Computed properties of Nb2IrSi2 (P4/mbm)

The starting structure is a calculated one from the Alexandria database (agm003018178).

Method
r2SCAN: meta-GGA DFT (our DFT code), gave the structure
HSE06: hybrid DFT (our DFT code), at the r2SCAN geometry
PBEsol: plane-wave DFT (our DFT code), relaxed for itself
PET-OMat-S: machine-learned potential, relaxed for itself

Computing times, on virtual CPUs of a shared AMD EPYC server
Method | k-points | One run
r2SCAN (our DFT code) | 5×5×8 | 32 s on 1 CPU
r2SCAN (VASP) | 5×5×8 | not given
PBEsol (our DFT code) | 5×5×8 | 19 s on 1 CPU
rMGGAC (VASP) | 5×5×8 | not given
r2SCAN+SOC (our DFT code) | 5×5×8 | 60 s on 1 CPU
HSE06 (our DFT code) | 5×5×8 | 57 s on 4 CPUs
PET-OMat-S | n/a | under 1 s on 1 CPU
One run is the wall time to compute the 10-atom cell from scratch, at fixed geometry with those k-points, plus any analysis of its bands, orbitals and charges, which differs between methods.

HSE06 tends to make a metal's bands too wide and its moments too large, so a GGA is often nearer to measurement. The density of states is a broadened average over interpolated bands, and can be 20% or more from the value at the Fermi level itself.

Structure
data_Nb2IrSi2
_symmetry_space_group_name_H-M 'P4/mbm'
_symmetry_Int_Tables_number 127
_cell_length_a 6.106
_cell_length_b 6.106
_cell_length_c 4.051
_cell_angle_alpha 90
_cell_angle_beta 90
_cell_angle_gamma 90
loop_
_atom_site_label
_atom_site_fract_x
_atom_site_fract_y
_atom_site_fract_z
Si1 0.1352 0.3648 0.5
Nb1 0.3352 0.1648 0
Ir1 0 0 0.5

Properties
Property | r2SCAN | HSE06 | PBEsol | PET-OMat-S
Formation energy (eV/atom) | −0.724 | n/a | −0.734 | −0.679
Volume per atom (Å³) | 15.11 | n/a | 14.88 | 15.50
Bulk modulus (GPa) | n/a | n/a | 222 | 198
Density of states at E_F (states/eV per atom) | 0.81 | 0.65 | 0.83 | n/a
Shear modulus (GPa) | n/a | n/a | 90 | 108
Debye temperature from elasticity (K) | n/a | n/a | 413 | 453
Highest phonon at Γ (cm⁻¹) | n/a | n/a | 478 | 467

It has no band gap in r2SCAN, and the states at the Fermi level are mainly Nb d. It has none in HSE06 either.

Stability
At 0 K, PBEsol finds no imaginary vibration at the zone centre.